Crystal record: Ag4SSe (Amm2)

The starting structure is that of Ag2S (P2_1/m), with half of the S replaced by Se in one ordered arrangement.

Method
The geometry is from PBE (VASP, 500 eV cutoff) under symmetry constraints. Single-point runs followed with the hybrid HSE03 (VASP). Values from r2SCAN (VASP) follow a separate relaxation.

Computing times, on virtual CPUs of a shared server
Method | k-points | One run
PBE (VASP) | 3×6×6 | 76 s on 1 CPU
r2SCAN (VASP) | 3×6×6 | 2.3 min on 2 CPUs
HSE03 (VASP) | 2×4×4 | 3.2 min on 6 CPUs
One run is the wall time to compute the 6-atom cell from scratch, at fixed geometry with those k-points, plus any analysis of its bands, orbitals and charges, which differs between methods.

The HSE03 k-mesh misses a band edge, which was reached by a step of 0.14 eV along the PBE bands. The formation energy's elemental references include the S8 molecule. In PBE, the conduction edge lies off the points of symmetry and was only roughly located, which at times puts the electron mass 10% or more off.

Structure
The crystal is orthorhombic, Amm2 (No. 38), with a = 7.917 Å, b = 4.651 Å, c = 7.712 Å. Its sites are S 2a (0, 0, 0.314); Se 2b (1/2, 0, 0.694); Ag 2a (0, 0, 0.953), 2b (1/2, 0, 0.043), 4c (0.245, 0, 0.498).

Properties
Property | PBE | HSE03 | r2SCAN
Band gap (eV) | 0.69 | 1.22 | 1.25
Formation energy (eV/atom) | −0.066 | n/a | −0.116
Volume per atom (Å³) | 23.66 | n/a | 21.52
Bulk modulus (GPa) | 24 | n/a | n/a
Harmonic-mean electron mass (m_e) | 0.272 | n/a | 0.264
Harmonic-mean hole mass (m_e) | 0.40 | n/a | n/a

In PBE the gap is nearly direct; the valence edge is mainly Ag d and Se p; the conduction edge is mainly Ag d and Ag s. PBEsol+D3 in the program GPAW has no result, as it relaxes the parent to another structure. Local-orbital PBE+D3(BJ) in the program CP2K has no result, as it relaxes the parent to another structure.

Stability
At 0 K, PBE finds no imaginary vibration at the zone centre.